Relaxed structures: NiCu

In NiCu, every Cu atom was replaced by Ru, Pd or Pt. Each began in the structure of NiCu, and the atoms and the lattice relaxed within its symmetry.

NiCu (R-3m), relaxed in PBEsol (VASP):
{"group": "R-3m", "cell": {"a": 2.473, "c": 12.201}, "sites": [["Cu", "3a", 0, 0, 0], ["Ni", "3b", 0, 0, 0.5]]}

NiPd (R-3m), spin-polarized, relaxed in PBEsol (VASP):
{"group": "R-3m", "cell": {"a": 2.651, "c": 12.518}, "sites": [["Ni", "3b", 0, 0, 0.5], ["Pd", "3a", 0, 0, 0]]}

NiPd (R-3m), held on the lattice of NiCu, spin-polarized, relaxed in PBEsol (VASP):
{"group": "R-3m", "cell": {"a": 2.473, "c": 12.201}, "sites": [["Ni", "3b", 0, 0, 0.5], ["Pd", "3a", 0, 0, 0]]}
